Computed properties of Mg2Ta3O8 (C2/m)

This crystal was built from Mg2V3O8 (C2/m) by replacing V by Ta.

Structure relaxed by r2SCAN in the program VASP. Also run on that structure: the hybrid HSE06 (VASP). Relaxed separately: the machine-learned potential MACE-MPA-0.

Computing times, on virtual CPUs of a shared Intel Xeon server
Method | k-points | One run
r2SCAN (VASP) | 6×6×7 | not given
r2SCAN (GPAW) | 6×6×7 | 12 min on 8 CPUs
HSE06 (VASP) | 6×6×6 | not given
MACE-MPA-0 | n/a | under 1 s on 1 CPU
One run is the wall time to compute the 13-atom cell from scratch, at fixed geometry with those k-points, plus any analysis of its bands, orbitals and charges, which differs between methods. HSE06 (VASP) takes its exact exchange from every second k-point along each axis.

A machine-learned potential finds that this structure, once disturbed, distorts and gains at least 30 meV per atom. HSE06 tends to make a metal's bands too wide and its moments too large, so a GGA is often nearer to measurement. The density of states is a broadened average over interpolated bands, and can be 20% or more from the value at the Fermi level itself. A review of the runs doubts the band gap, density of states and formation energy from r2SCAN (VASP) and HSE06 (VASP), as a missing or small moment may come from starting with too little spin, or none.

{"space_group": "C2/m (No. 12)", "abc_angstrom": [10.922, 5.994, 5.066], "angles": [90, 112.64, 90], "sites": [["O", "4i", 0.1074, 0, 0.4275], ["O", "4i", 0.3822, 0, 0.5997], ["O", "8j", 0.3798, 0.2736, 0.0856], ["Mg", "4i", 0.7284, 0, 0.1653], ["Ta", "2a", 0, 0, 0], ["Ta", "4h", 0, 0.2844, 0.5]]}

At 0 K, MACE-MPA-0 finds it unstable against strain.

Formation energy (eV/atom): r2SCAN gives −2.809
Volume per atom (Å³): r2SCAN gives 11.77, MACE-MPA-0 gives 11.84
Density of states within 0.4 eV of E_F (states/eV per atom): r2SCAN gives 0.23, HSE06 gives 0.12

It has no band gap in r2SCAN, and the states at the Fermi level are mainly Ta d. It has none in HSE06 either.